Relaxed structures: Zr2CSn

A uniaxial stress strained Zr2CSn along [11-20]. Positive strain is tensile. Indices refer to the conventional cell of the ordered crystal (P63/mmc). The atoms and the rest of the lattice relaxed, so that the only stress is the imposed one.

Zr2CSn (P63/mmc), -0.8% uniaxial strain along [11-20], relaxed in r2SCAN (VASP):
{"group": "Cmcm", "cell": {"a": 3.352, "b": 5.863, "c": 14.667}, "sites": [["C", "4a", 0, 0, 0], ["Sn", "4c", 0, 0.3351, 0.75], ["Zr", "8f", 0, 0.3332, 0.0852]]}

Zr2CSn (P63/mmc), -0.8% uniaxial strain along [11-20], relaxed in PBE (VASP):
{"group": "Cmcm", "cell": {"a": 3.35, "b": 5.859, "c": 14.755}, "sites": [["C", "4a", 0, 0, 0], ["Sn", "4c", 0, 0.3352, 0.75], ["Zr", "8f", 0, 0.3331, 0.0848]]}

Zr2CSn (P63/mmc), +0.8% uniaxial strain along [11-20], relaxed in r2SCAN (VASP):
{"group": "Cmcm", "cell": {"a": 3.406, "b": 5.843, "c": 14.601}, "sites": [["C", "4a", 0, 0, 0], ["Sn", "4c", 0, 0.3316, 0.25], ["Zr", "8f", 0, 0.3335, 0.5851]]}

Zr2CSn (P63/mmc), +0.8% uniaxial strain along [11-20], relaxed in PBE (VASP):
{"group": "Cmcm", "cell": {"a": 3.405, "b": 5.841, "c": 14.685}, "sites": [["C", "4a", 0, 0, 0], ["Sn", "4c", 0, 0.3315, 0.25], ["Zr", "8f", 0, 0.3335, 0.5846]]}

Zr2CSn (P63/mmc), +1.6% uniaxial strain along [11-20], relaxed in r2SCAN (VASP):
{"group": "Cmcm", "cell": {"a": 3.433, "b": 5.833, "c": 14.572}, "sites": [["C", "4a", 0, 0, 0], ["Sn", "4c", 0, 0.3298, 0.25], ["Zr", "8f", 0, 0.3336, 0.585]]}

Zr2CSn (P63/mmc), +1.6% uniaxial strain along [11-20], relaxed in PBE (VASP):
{"group": "Cmcm", "cell": {"a": 3.432, "b": 5.831, "c": 14.654}, "sites": [["C", "4a", 0, 0, 0], ["Sn", "4c", 0, 0.3298, 0.25], ["Zr", "8f", 0, 0.3337, 0.5846]]}

Zr2CSn (P63/mmc), +1.6% uniaxial strain along [11-20], other dimensions held, relaxed in r2SCAN (VASP):
{"group": "Cmcm", "cell": {"a": 3.433, "b": 5.853, "c": 14.633}, "sites": [["C", "4a", 0, 0, 0], ["Sn", "4c", 0, 0.3305, 0.25], ["Zr", "8f", 0, 0.3335, 0.5848]]}

Zr2CSn (P63/mmc), +1.6% uniaxial strain along [11-20], other dimensions held, relaxed in PBE (VASP):
{"group": "Cmcm", "cell": {"a": 3.432, "b": 5.85, "c": 14.719}, "sites": [["C", "4a", 0, 0, 0], ["Sn", "4c", 0, 0.3305, 0.25], ["Zr", "8f", 0, 0.3336, 0.5843]]}
